Relaxed structures: Cs2RbTlPd2S4

Shear strain was applied to Cs2RbTlPd2S4 between [001] and [010]. The strain is the decrease of the right angle between them, in hundredths of a radian. Indices refer to the conventional cell of the ordered crystal (Cm). Only the atoms relaxed in the strained cells.

Cs2RbTlPd2S4 (Cm), relaxed in r2SCAN:
{"group": "Cm", "cell": {"a": 10.686, "b": 7.683, "c": 7.345, "beta": 110.29}, "sites": [["Cs", "2a", 0.0111, 0, 0.5033], ["Cs", "2a", 0.4917, 0.5, 0.995], ["Pd", "2a", 0.1811, 0.5, 0.092], ["Pd", "2a", 0.1817, 0.5, 0.5898], ["Rb", "2a", 0.3703, 0, 0.187], ["S", "4b", 0.1796, 0.2982, 0.841], ["S", "4b", 0.1854, 0.3025, 0.3421], ["Tl", "2a", 0.4256, 0, 0.7125]]}

Cs2RbTlPd2S4 (Cm), +1.12% shear strain between [001] and [010], relaxed in r2SCAN:
10
Lattice="1.8459 -3.8306 5.0061 1.888 3.8522 5.0059 -7.3453 -0.0421 0.0223" pbc="T T T"
Cs -0.006 -0.004 0.083
S 0.033 -1.55 3.214
S -3.653 -1.539 3.161
Pd -5.479 -0.031 3.213
Pd -1.825 -0.011 3.196
S -3.662 1.496 3.168
S 0.023 1.55 3.21
Tl 0.033 0.004 5.758
Rb -3.621 -0.023 6.322
Cs 0.044 0.005 9.912

Cs2RbTlPd2S4 (Cm), +1.12% shear strain between [001] and [010], relaxed in PBEsol:
10
Lattice="1.8494 -3.7221 4.9257 1.8912 3.7431 4.9257 -7.3004 -0.0409 0.0003" pbc="T T T"
Cs -0.007 -0.005 0.078
S -3.613 -1.512 3.06
Pd -5.434 -0.03 3.129
Pd -1.795 -0.011 3.131
S -3.621 1.471 3.069
S 0.045 -1.514 3.177
S 0.036 1.514 3.173
Tl 0.038 0.004 5.746
Rb -3.594 -0.022 6.182
Cs 0.066 0.006 9.734

Cs2RbTlPd2S4 (Cm), +2.25% shear strain between [001] and [010], relaxed in r2SCAN:
10
Lattice="1.8247 -3.8197 5.0061 1.9092 3.863 5.0059 -7.3453 -0.0845 0.0223" pbc="T T T"
Cs -0.006 -0.009 0.084
S -3.648 -1.56 3.156
S 0.038 -1.55 3.216
Pd -5.479 -0.063 3.213
Pd -1.825 -0.022 3.196
S -3.667 1.475 3.172
S 0.018 1.55 3.207
Tl 0.033 0.007 5.758
Rb -3.621 -0.045 6.321
Cs 0.044 0.009 9.914

Cs2RbTlPd2S4 (Cm), +2.25% shear strain between [001] and [010], relaxed in PBEsol:
10
Lattice="1.8283 -3.7115 4.9257 1.9123 3.7536 4.9257 -7.3004 -0.0821 0.0003" pbc="T T T"
Cs -0.007 -0.011 0.079
S -3.608 -1.532 3.054
Pd -5.434 -0.061 3.129
Pd -1.795 -0.022 3.131
S -3.626 1.45 3.073
S 0.05 -1.514 3.179
S 0.031 1.514 3.171
Tl 0.038 0.008 5.746
Rb -3.595 -0.044 6.181
Cs 0.066 0.012 9.736

Cs2RbTlPd2S4 (Cm), +3.38% shear strain between [001] and [010], relaxed in r2SCAN:
10
Lattice="1.8035 -3.8089 5.0062 1.9304 3.8739 5.0058 -7.3453 -0.127 0.0223" pbc="T T T"
Cs -0.006 -0.013 0.086
S -3.643 -1.581 3.151
S 0.043 -1.55 3.217
Pd -5.479 -0.095 3.212
Pd -1.824 -0.033 3.195
S -3.671 1.453 3.174
S 0.013 1.55 3.206
Tl 0.033 0.012 5.759
Rb -3.621 -0.068 6.319
Cs 0.044 0.014 9.917

Cs2RbTlPd2S4 (Cm), +3.38% shear strain between [001] and [010], relaxed in PBEsol:
10
Lattice="1.8072 -3.701 4.9257 1.9334 3.7642 4.9257 -7.3004 -0.1234 0.0003" pbc="T T T"
Cs -0.008 -0.016 0.081
S -3.604 -1.553 3.048
Pd -5.434 -0.092 3.128
Pd -1.794 -0.032 3.13
S -3.63 1.429 3.076
S 0.055 -1.514 3.181
S 0.026 1.514 3.169
Tl 0.038 0.011 5.747
Rb -3.595 -0.067 6.179
Cs 0.066 0.017 9.738
